Relaxed structures: Cu3Si2

In Cu3Si2, every Cu atom was replaced by Pd or Ag. Each began in the structure of Cu3Si2, and the atoms and the lattice relaxed within its symmetry.

Cu3Si2 (R-3m), relaxed in AM05 (VASP):
{"group": "R-3m", "cell": {"a": 2.668, "c": 29.385}, "sites": [["Cu", "3a", 0, 0, 0], ["Cu", "6c", 0, 0, 0.2011], ["Si", "6c", 0, 0, 0.4006]]}

Cu3Si2 (R-3m), relaxed in MS-PBEl (VASP):
{"group": "R-3m", "cell": {"a": 2.681, "c": 29.368}, "sites": [["Cu", "3a", 0, 0, 0], ["Cu", "6c", 0, 0, 0.201], ["Si", "6c", 0, 0, 0.4007]]}

Cu3Si2 (R-3m), relaxed in r2SCAN+SOC (our DFT code):
{"group": "R-3m", "cell": {"a": 2.681, "c": 29.393}, "sites": [["Cu", "3a", 0, 0, 0], ["Cu", "6c", 0, 0, 0.2012], ["Si", "6c", 0, 0, 0.4006]]}

Cu3Si2 (R-3m), relaxed in WC (SIESTA):
{"group": "R-3m", "cell": {"a": 2.678, "c": 29.508}, "sites": [["Cu", "3a", 0, 0, 0], ["Cu", "6c", 0, 0, 0.2005], ["Si", "6c", 0, 0, 0.4007]]}

Pd3Si2 (R-3m), relaxed in PBEsol (our DFT code):
{"group": "R-3m", "cell": {"a": 2.87, "c": 29.538}, "sites": [["Pd", "3a", 0, 0, 0], ["Pd", "6c", 0, 0, 0.2064], ["Si", "6c", 0, 0, 0.3998]]}

Pd3Si2 (R-3m), relaxed in r2SCAN+SOC (our DFT code):
{"group": "R-3m", "cell": {"a": 2.894, "c": 29.611}, "sites": [["Pd", "3a", 0, 0, 0], ["Pd", "6c", 0, 0, 0.2068], ["Si", "6c", 0, 0, 0.3998]]}

Pd3Si2 (R-3m), relaxed in HSE06 (our DFT code):
{"group": "R-3m", "cell": {"a": 2.899, "c": 29.489}, "sites": [["Pd", "3a", 0, 0, 0], ["Pd", "6c", 0, 0, 0.2072], ["Si", "6c", 0, 0, 0.3999]]}

Ag3Si2 (R-3m), relaxed in PBEsol (our DFT code):
{"group": "R-3m", "cell": {"a": 2.908, "c": 32.543}, "sites": [["Ag", "3a", 0, 0, 0], ["Ag", "6c", 0, 0, 0.2026], ["Si", "6c", 0, 0, 0.3996]]}

Ag3Si2 (R-3m), relaxed in AM05 (VASP):
{"group": "R-3m", "cell": {"a": 2.894, "c": 32.594}, "sites": [["Ag", "3a", 0, 0, 0], ["Ag", "6c", 0, 0, 0.2027], ["Si", "6c", 0, 0, 0.3996]]}

Ag3Si2 (R-3m), relaxed in MS-PBEl (VASP):
{"group": "R-3m", "cell": {"a": 2.931, "c": 32.514}, "sites": [["Ag", "3a", 0, 0, 0], ["Ag", "6c", 0, 0, 0.2032], ["Si", "6c", 0, 0, 0.3996]]}

Ag3Si2 (R-3m), relaxed in r2SCAN+SOC (our DFT code):
{"group": "R-3m", "cell": {"a": 2.93, "c": 32.984}, "sites": [["Ag", "3a", 0, 0, 0], ["Ag", "6c", 0, 0, 0.2024], ["Si", "6c", 0, 0, 0.3995]]}

Ag3Si2 (R-3m), relaxed in HSE06 (our DFT code):
{"group": "R-3m", "cell": {"a": 2.936, "c": 33.151}, "sites": [["Ag", "3a", 0, 0, 0], ["Ag", "6c", 0, 0, 0.2027], ["Si", "6c", 0, 0, 0.3994]]}

Ag3Si2 (R-3m), relaxed in WC (SIESTA):
{"group": "R-3m", "cell": {"a": 2.91, "c": 32.937}, "sites": [["Ag", "3a", 0, 0, 0], ["Ag", "6c", 0, 0, 0.2021], ["Si", "6c", 0, 0, 0.3996]]}

Ag3Si2 (R-3m), held on the lattice of Cu3Si2, relaxed in r2SCAN (our DFT code):
{"group": "R-3m", "cell": {"a": 2.681, "c": 29.393}, "sites": [["Ag", "3a", 0, 0, 0], ["Ag", "6c", 0, 0, 0.2029], ["Si", "6c", 0, 0, 0.3994]]}

Ag3Si2 (R-3m), held on the lattice of Cu3Si2, relaxed in PBEsol (our DFT code):
{"group": "R-3m", "cell": {"a": 2.681, "c": 29.269}, "sites": [["Ag", "3a", 0, 0, 0], ["Ag", "6c", 0, 0, 0.203], ["Si", "6c", 0, 0, 0.3994]]}

Ag3Si2 (R-3m), held on the lattice of Cu3Si2, relaxed in r2SCAN+SOC (our DFT code):
{"group": "R-3m", "cell": {"a": 2.681, "c": 29.393}, "sites": [["Ag", "3a", 0, 0, 0], ["Ag", "6c", 0, 0, 0.2029], ["Si", "6c", 0, 0, 0.3994]]}

Ag3Si2 (R-3m), held on the lattice of Cu3Si2, relaxed in HSE06 (our DFT code):
{"group": "R-3m", "cell": {"a": 2.712, "c": 29.723}, "sites": [["Ag", "3a", 0, 0, 0], ["Ag", "6c", 0, 0, 0.2029], ["Si", "6c", 0, 0, 0.3994]]}
